Relaxed structures: Sc3Au2Ga4

In Sc3Au2Ga4, one Ga atom in 16 (next to 1 Au and 2 Ga) was replaced by Si, Zn or Ge. All runs used one cell of 36 atoms, in which the atoms and the lattice relaxed.

Sc3Au2Ga4 (C2/m), relaxed in PBEsol:
{"group": "C2/m", "cell": {"a": 9.986, "b": 4.372, "c": 8.123, "beta": 115.99}, "sites": [["Au", "4i", 0.1071, 0.5, 0.2742], ["Ga", "4i", 0.0337, 0, 0.3695], ["Ga", "4i", 0.242, 0.5, 0.0733], ["Sc", "2a", 0, 0, 0], ["Sc", "4i", 0.1696, 0.5, 0.6613]]}

Sc3Au2Ga4 (C2/m), relaxed in r2SCAN+rVV10:
{"group": "C2/m", "cell": {"a": 10.063, "b": 4.366, "c": 8.129, "beta": 115.31}, "sites": [["Au", "4i", 0.1064, 0.5, 0.2735], ["Ga", "4i", 0.0294, 0, 0.3662], ["Ga", "4i", 0.2444, 0.5, 0.0758], ["Sc", "2a", 0, 0, 0], ["Sc", "4i", 0.1709, 0.5, 0.6591]]}

Si substituting for Ga (next to 1 Au and 2 Ga) in Sc3Au2Ga4 (C2/m), 1 in 16, relaxed in r2SCAN:
36
Lattice="0 8.7935 0 3.4861 4.3967 -7.3509 -10.0308 0 -0.1299" pbc="T T T"
Sc -1.541 6.667 -7.413
Sc -1.541 10.92 -7.413
Sc 3.441 4.397 -7.32
Ga 0.323 4.397 -7.153
Ga -4.352 6.593 -6.907
Ga -4.352 10.994 -6.907
Ga 0.736 8.793 -6.762
Au -6.487 6.595 -5.537
Au -6.487 10.991 -5.537
Au -1.457 8.793 -5.415
Au -1.192 4.397 -5.115
Sc -4.338 4.397 -5.002
Sc 0.617 6.602 -4.896
Sc -4.429 8.793 -4.914
Sc 0.617 10.985 -4.896
Ga -7.507 8.793 -4.801
Ga -2.506 6.562 -4.717
Ga -2.506 11.025 -4.717
Ga -7.217 4.397 -4.483
Ga 0.683 4.397 -3.023
Ga -4.043 2.213 -2.744
Ga -4.043 6.58 -2.744
Ga 0.987 8.793 -2.691
Sc -7.182 2.216 -2.569
Sc -7.182 6.578 -2.569
Sc -2.102 8.793 -2.564
Sc -2.219 4.397 -2.44
Au -5.355 4.397 -2.333
Au -0.09 2.19 -2.012
Au -0.09 6.604 -2.012
Au -5.041 8.793 -1.966
Ga -7.256 8.793 -0.715
Ga -2.128 2.197 -0.514
Si -7.053 4.397 -0.481
Ga -2.128 6.597 -0.514
Sc -9.899 4.397 -0.211

Si substituting for Ga (next to 1 Au and 2 Ga) in Sc3Au2Ga4 (C2/m), 1 in 16, relaxed in PBEsol:
36
Lattice="0 8.7733 0 3.5214 4.3867 -7.2976 -9.9204 0 -0.0285" pbc="T T T"
Sc 3.491 4.387 -7.276
Sc -1.451 6.622 -7.306
Sc -1.451 10.924 -7.306
Ga 0.435 4.387 -7.04
Ga -4.266 6.577 -6.814
Ga -4.266 10.97 -6.814
Ga 0.762 8.773 -6.714
Au -6.364 6.579 -5.404
Au -1.424 8.773 -5.384
Au -6.364 10.968 -5.404
Au -1.144 4.387 -5.068
Sc -4.24 4.387 -4.905
Sc 0.659 6.604 -4.841
Sc -4.327 8.773 -4.828
Sc 0.659 10.943 -4.841
Ga -2.406 6.551 -4.608
Ga -7.351 8.773 -4.64
Ga -2.406 10.996 -4.608
Ga -7.109 4.387 -4.369
Ga 0.718 4.387 -2.975
Ga -3.994 2.207 -2.69
Ga -3.994 6.567 -2.69
Ga 0.984 8.773 -2.684
Sc -7.08 2.207 -2.462
Sc -7.08 6.567 -2.462
Sc -2.059 8.773 -2.513
Sc -2.17 4.387 -2.39
Au -5.262 4.387 -2.233
Au -0.07 2.188 -1.987
Au -0.07 6.586 -1.987
Au -4.973 8.773 -1.913
Ga -7.144 8.773 -0.608
Ga -2.079 2.192 -0.462
Ga -2.079 6.581 -0.462
Si -6.94 4.387 -0.379
Sc -9.809 4.387 -0.099

Si substituting for Ga (next to 1 Au and 2 Ga) in Sc3Au2Ga4 (C2/m), 1 in 16, relaxed in r2SCAN+rVV10:
36
Lattice="0 8.77 0 3.4896 4.385 -7.3241 -9.9842 0 -0.1026" pbc="T T T"
Sc -1.513 6.645 -7.372
Sc -1.513 10.895 -7.372
Sc 3.443 4.385 -7.294
Ga 0.35 4.385 -7.105
Ga -4.318 6.575 -6.868
Ga -4.318 10.965 -6.868
Ga 0.745 8.77 -6.74
Au -6.44 6.578 -5.492
Au -6.44 10.962 -5.492
Au -1.436 8.77 -5.39
Au -1.183 4.385 -5.093
Sc -4.306 4.385 -4.967
Sc 0.631 6.586 -4.876
Sc -4.394 8.77 -4.881
Sc 0.631 10.954 -4.876
Ga -2.476 6.547 -4.679
Ga -7.453 8.77 -4.748
Ga -2.476 10.993 -4.679
Ga -7.178 4.385 -4.443
Ga 0.695 4.385 -2.999
Ga -4.02 2.206 -2.724
Ga -4.02 6.564 -2.724
Ga 0.985 8.77 -2.684
Sc -7.14 2.207 -2.539
Sc -7.14 6.563 -2.539
Sc -2.086 8.77 -2.547
Sc -2.202 4.385 -2.421
Au -5.317 4.385 -2.303
Au -0.086 2.184 -2.003
Au -0.086 6.586 -2.003
Au -5.02 8.77 -1.951
Ga -7.218 8.77 -0.686
Ga -2.116 2.189 -0.504
Si -7.018 4.385 -0.462
Ga -2.116 6.581 -0.504
Sc -9.86 4.385 -0.18

Si substituting for Ga (next to 1 Au and 2 Ga) in Sc3Au2Ga4 (C2/m), 1 in 16, relaxed in HSE06:
36
Lattice="0 8.8324 0 3.506 4.4162 -7.3687 -10.036 0 -0.1056" pbc="T T T"
Sc -1.525 6.697 -7.42
Sc -1.525 10.968 -7.42
Sc 3.47 4.416 -7.342
Ga 0.333 4.416 -7.161
Ga -4.337 6.621 -6.899
Ga -4.337 11.043 -6.899
Ga 0.75 8.832 -6.774
Au -6.476 6.625 -5.527
Au -6.476 11.039 -5.527
Au -1.446 8.832 -5.423
Au -1.183 4.416 -5.122
Sc -4.323 4.416 -4.995
Sc 0.633 6.631 -4.902
Sc -4.406 8.832 -4.917
Sc 0.633 11.034 -4.902
Ga -7.487 8.832 -4.781
Ga -2.482 6.591 -4.71
Ga -2.482 11.074 -4.71
Ga -7.209 4.416 -4.477
Ga 0.693 4.416 -3.017
Ga -4.051 2.222 -2.743
Ga -4.051 6.61 -2.743
Ga 0.984 8.832 -2.698
Sc -7.185 2.232 -2.554
Sc -7.185 6.601 -2.554
Sc -2.109 8.832 -2.554
Sc -2.218 4.416 -2.438
Au -5.352 4.416 -2.32
Au -0.089 2.2 -2.02
Au -0.089 6.632 -2.02
Au -5.039 8.832 -1.957
Ga -7.25 8.832 -0.695
Ga -2.125 2.206 -0.512
Si -7.065 4.416 -0.473
Ga -2.125 6.626 -0.512
Sc -9.904 4.416 -0.185

Zn substituting for Ga (next to 1 Au and 2 Ga) in Sc3Au2Ga4 (C2/m), 1 in 16, relaxed in r2SCAN:
36
Lattice="0 8.7388 0 3.5365 4.3694 -7.3547 -10.1125 0 -0.1013" pbc="T T T"
Sc -6.565 8.739 -7.449
Sc 3.534 4.369 -7.349
Ga -4.369 6.585 -6.879
Ga -4.369 10.893 -6.879
Ga 0.687 4.369 -6.82
Ga 0.704 8.739 -6.812
Au -1.427 4.369 -5.407
Au -6.462 6.548 -5.419
Au -1.386 8.739 -5.369
Au -6.462 10.93 -5.419
Sc -4.458 4.369 -4.924
Sc 0.596 6.546 -4.861
Sc -4.462 8.739 -4.912
Sc 0.596 10.931 -4.861
Ga -7.593 4.369 -4.763
Ga -7.577 8.739 -4.761
Ga -2.529 6.56 -4.728
Ga -2.529 10.918 -4.728
Ga -4.052 2.185 -2.75
Ga 1.024 4.369 -2.667
Ga -4.052 6.554 -2.75
Ga 1.007 8.739 -2.686
Sc -7.172 2.205 -2.573
Sc -2.109 4.369 -2.556
Sc -7.172 6.534 -2.573
Sc -2.115 8.739 -2.547
Au -5.167 4.369 -2.077
Au -5.168 8.739 -2.065
Au -0.112 2.185 -2.023
Au -0.112 6.554 -2.023
Ga -2.215 2.186 -0.597
Zn -7.278 4.369 -0.645
Ga -2.215 6.553 -0.597
Ga -7.264 8.739 -0.62
Sc -5.062 2.205 -0.061
Sc -5.062 6.534 -0.061

Zn substituting for Ga (next to 1 Au and 2 Ga) in Sc3Au2Ga4 (C2/m), 1 in 16, relaxed in PBEsol:
36
Lattice="0 8.7266 0 3.5645 4.3633 -7.305 -9.9864 0 -0.0016" pbc="T T T"
Sc 3.561 4.363 -7.299
Sc -6.416 8.727 -7.299
Ga 0.722 4.363 -6.775
Ga -4.267 6.577 -6.782
Ga 0.741 8.727 -6.763
Ga -4.267 10.876 -6.782
Au -1.356 4.363 -5.329
Au -6.325 6.54 -5.293
Au -1.309 8.727 -5.281
Au -6.325 10.914 -5.293
Sc -4.336 4.363 -4.84
Sc 0.659 6.535 -4.83
Sc -4.335 8.727 -4.829
Sc 0.659 10.918 -4.83
Ga -7.417 4.363 -4.606
Ga -2.42 6.549 -4.621
Ga -7.404 8.727 -4.605
Ga -2.42 10.904 -4.621
Ga -4.009 2.183 -2.705
Ga 1.009 4.363 -2.669
Ga -4.009 6.544 -2.705
Ga 0.986 8.727 -2.695
Sc -7.078 2.194 -2.462
Sc -2.082 4.363 -2.486
Sc -7.078 6.533 -2.462
Sc -2.086 8.727 -2.478
Au -0.094 2.183 -2.004
Au -5.091 4.363 -2.011
Au -0.094 6.544 -2.004
Au -5.083 8.727 -1.991
Ga -2.161 2.183 -0.543
Zn -7.165 4.363 -0.546
Ga -2.161 6.543 -0.543
Ga -7.147 8.727 -0.516
Sc -4.998 2.206 -0.009
Sc -4.998 6.521 -0.009

Zn substituting for Ga (next to 1 Au and 2 Ga) in Sc3Au2Ga4 (C2/m), 1 in 16, relaxed in r2SCAN+rVV10:
36
Lattice="0 8.7167 0 3.5355 4.3584 -7.3261 -10.0613 0 -0.0777" pbc="T T T"
Sc -6.516 8.717 -7.397
Sc 3.533 4.358 -7.32
Ga 0.694 4.358 -6.795
Ga -4.335 6.569 -6.841
Ga 0.711 8.717 -6.786
Ga -4.335 10.865 -6.841
Au -1.408 4.358 -5.377
Au -6.418 6.531 -5.378
Au -6.418 10.902 -5.378
Au -1.367 8.717 -5.338
Sc -4.423 4.358 -4.891
Sc -4.426 8.717 -4.879
Sc 0.606 6.529 -4.841
Sc 0.606 10.904 -4.841
Ga -7.539 4.358 -4.717
Ga -2.502 6.543 -4.693
Ga -7.524 8.717 -4.715
Ga -2.502 10.89 -4.693
Ga -4.029 2.18 -2.732
Ga 1.021 4.358 -2.661
Ga -4.029 6.537 -2.732
Ga 1.004 8.717 -2.681
Sc -7.132 2.198 -2.543
Sc -2.095 4.358 -2.536
Sc -7.132 6.519 -2.543
Sc -2.1 8.717 -2.527
Au -5.136 4.358 -2.055
Au -0.106 2.18 -2.012
Au -0.106 6.537 -2.012
Au -5.136 8.717 -2.042
Ga -2.198 2.181 -0.582
Zn -7.236 4.358 -0.619
Ga -2.198 6.536 -0.582
Ga -7.221 8.717 -0.593
Sc -5.036 2.2 -0.048
Sc -5.036 6.517 -0.048

Zn substituting for Ga (next to 1 Au and 2 Ga) in Sc3Au2Ga4 (C2/m), 1 in 16, relaxed in HSE06:
36
Lattice="0 8.7835 0 3.555 4.3918 -7.3799 -10.1128 0 -0.0764" pbc="T T T"
Sc 3.552 4.392 -7.373
Sc -6.551 8.784 -7.448
Ga -4.358 6.615 -6.879
Ga -4.358 10.953 -6.879
Ga 0.697 4.392 -6.837
Ga 0.712 8.784 -6.831
Au -1.41 4.392 -5.409
Au -6.449 6.581 -5.412
Au -1.367 8.784 -5.369
Au -6.449 10.986 -5.412
Sc -4.432 4.392 -4.929
Sc 0.622 6.58 -4.881
Sc -4.436 8.784 -4.917
Sc 0.622 10.987 -4.881
Ga -7.566 4.392 -4.748
Ga -2.501 6.594 -4.727
Ga -7.548 8.784 -4.744
Ga -2.501 10.973 -4.727
Ga -4.061 2.195 -2.753
Ga -4.061 6.588 -2.753
Ga 1.011 4.392 -2.683
Ga 0.994 8.784 -2.705
Sc -7.18 2.216 -2.558
Sc -7.18 6.568 -2.558
Sc -2.116 4.392 -2.55
Sc -2.123 8.784 -2.54
Au -5.157 4.392 -2.075
Au -5.168 8.784 -2.063
Au -0.11 2.196 -2.031
Au -0.11 6.587 -2.031
Ga -2.206 2.197 -0.591
Zn -7.263 4.392 -0.623
Ga -2.206 6.587 -0.591
Ga -7.259 8.784 -0.608
Sc -5.061 2.214 -0.049
Sc -5.061 6.569 -0.049

Ge substituting for Ga (next to 1 Au and 2 Ga) in Sc3Au2Ga4 (C2/m), 1 in 16, relaxed in r2SCAN:
36
Lattice="0 8.8083 0 3.4926 4.4042 -7.3649 -10.0371 0 -0.124" pbc="T T T"
Sc -1.533 6.676 -7.426
Sc -1.533 10.94 -7.426
Sc 3.443 4.404 -7.332
Ga 0.321 4.404 -7.167
Ga -4.356 6.564 -6.889
Ga -4.356 11.053 -6.889
Ga 0.733 8.808 -6.775
Au -6.505 6.608 -5.551
Au -6.505 11.009 -5.551
Au -1.455 8.808 -5.419
Au -1.186 4.404 -5.119
Sc -4.329 4.404 -5.001
Sc 0.615 6.613 -4.903
Sc -4.439 8.808 -4.902
Sc 0.615 11.003 -4.903
Ga -7.516 8.808 -4.804
Ga -2.503 6.574 -4.725
Ga -2.503 11.043 -4.725
Ga -7.218 4.404 -4.483
Ga 0.685 4.404 -3.029
Ga -4.028 2.208 -2.739
Ga -4.028 6.6 -2.739
Ga 0.985 8.808 -2.694
Sc -7.173 2.211 -2.588
Sc -7.173 6.598 -2.588
Sc -2.097 8.808 -2.564
Au -5.326 4.404 -2.388
Sc -2.214 4.404 -2.44
Au -0.084 2.196 -2.014
Au -0.084 6.612 -2.014
Au -5.039 8.808 -1.963
Ga -7.261 8.808 -0.727
Ga -2.123 2.198 -0.507
Ge -7.079 4.404 -0.476
Ga -2.123 6.61 -0.507
Sc -9.931 4.404 -0.199

Ge substituting for Ga (next to 1 Au and 2 Ga) in Sc3Au2Ga4 (C2/m), 1 in 16, relaxed in PBEsol:
36
Lattice="0 8.7877 0 3.527 4.3939 -7.3096 -9.9295 0 -0.0252" pbc="T T T"
Sc 3.492 4.394 -7.286
Sc -1.445 6.634 -7.317
Sc -1.445 10.942 -7.317
Ga 0.435 4.394 -7.05
Ga -4.276 6.55 -6.804
Ga -4.276 11.025 -6.804
Ga 0.76 8.788 -6.726
Au -6.38 6.59 -5.413
Au -1.407 8.788 -5.367
Au -6.38 10.985 -5.413
Au -1.141 4.394 -5.07
Sc -4.234 4.394 -4.909
Sc 0.658 6.612 -4.848
Sc -4.335 8.788 -4.82
Sc 0.658 10.963 -4.848
Ga -2.407 6.564 -4.62
Ga -7.361 8.788 -4.644
Ga -2.407 11.012 -4.62
Ga -7.115 4.394 -4.372
Ga 0.716 4.394 -2.982
Ga -3.984 2.203 -2.687
Ga -3.984 6.585 -2.687
Ga 0.976 8.788 -2.692
Sc -7.074 2.198 -2.481
Sc -7.074 6.59 -2.481
Sc -2.059 8.788 -2.509
Sc -2.169 4.394 -2.391
Au -5.242 4.394 -2.287
Au -0.06 2.194 -1.981
Au -0.06 6.594 -1.981
Au -4.972 8.788 -1.912
Ga -7.149 8.788 -0.622
Ga -2.08 2.195 -0.463
Ga -2.08 6.593 -0.463
Ge -6.97 4.394 -0.38
Sc -9.845 4.394 -0.087

Ge substituting for Ga (next to 1 Au and 2 Ga) in Sc3Au2Ga4 (C2/m), 1 in 16, relaxed in r2SCAN+rVV10:
36
Lattice="0 8.7846 0 3.4947 4.3923 -7.3373 -9.9902 0 -0.0985" pbc="T T T"
Sc -1.506 6.654 -7.386
Sc -1.506 10.915 -7.386
Sc 3.445 4.392 -7.306
Ga 0.341 4.392 -7.123
Ga -4.321 6.547 -6.851
Ga -4.321 11.023 -6.851
Ga 0.739 8.785 -6.753
Au -6.459 6.59 -5.508
Au -6.459 10.979 -5.508
Au -1.432 8.785 -5.39
Au -1.176 4.392 -5.092
Sc -4.297 4.392 -4.968
Sc 0.629 6.597 -4.883
Sc -4.405 8.785 -4.871
Sc 0.629 10.972 -4.883
Ga -7.461 8.785 -4.751
Ga -2.474 6.559 -4.689
Ga -2.474 11.01 -4.689
Ga -7.176 4.392 -4.445
Ga 0.696 4.392 -3.007
Ga -4.009 2.202 -2.721
Ga -4.009 6.583 -2.721
Ga 0.981 8.785 -2.69
Sc -7.134 2.203 -2.555
Sc -7.134 6.581 -2.555
Sc -2.084 8.785 -2.545
Au -5.29 4.392 -2.353
Sc -2.199 4.392 -2.422
Au -0.081 2.19 -2.006
Au -0.081 6.594 -2.006
Au -5.017 8.785 -1.948
Ga -7.221 8.785 -0.698
Ga -2.109 2.191 -0.496
Ge -7.049 4.392 -0.461
Ga -2.109 6.594 -0.496
Sc -9.891 4.392 -0.17

Ge substituting for Ga (next to 1 Au and 2 Ga) in Sc3Au2Ga4 (C2/m), 1 in 16, relaxed in HSE06:
36
Lattice="0 8.8515 0 3.5135 4.4257 -7.3829 -10.0426 0 -0.0985" pbc="T T T"
Sc 3.475 4.426 -7.353
Sc -1.518 6.705 -7.431
Sc -1.518 10.998 -7.431
Ga 0.337 4.426 -7.177
Ga -4.346 6.598 -6.886
Ga -4.346 11.105 -6.886
Ga 0.746 8.851 -6.785
Au -6.494 6.641 -5.539
Au -6.494 11.062 -5.539
Au -1.447 8.851 -5.43
Au -1.175 4.426 -5.129
Sc -4.313 4.426 -4.994
Sc 0.628 6.643 -4.909
Sc -4.418 8.851 -4.903
Sc 0.628 11.06 -4.909
Ga -7.499 8.851 -4.786
Ga -2.48 6.605 -4.72
Ga -2.48 11.098 -4.72
Ga -7.208 4.426 -4.475
Ga 0.694 4.426 -3.026
Ga -4.036 2.22 -2.736
Ga -4.036 6.632 -2.736
Ga 0.979 8.851 -2.704
Sc -7.174 2.224 -2.573
Sc -7.174 6.627 -2.573
Sc -2.103 8.851 -2.553
Au -5.323 4.426 -2.369
Sc -2.211 4.426 -2.44
Au -0.081 2.207 -2.019
Au -0.081 6.644 -2.019
Au -5.034 8.851 -1.955
Ga -7.253 8.851 -0.704
Ga -2.119 2.211 -0.506
Ge -7.081 4.426 -0.462
Ga -2.119 6.64 -0.506
Sc -9.936 4.426 -0.171
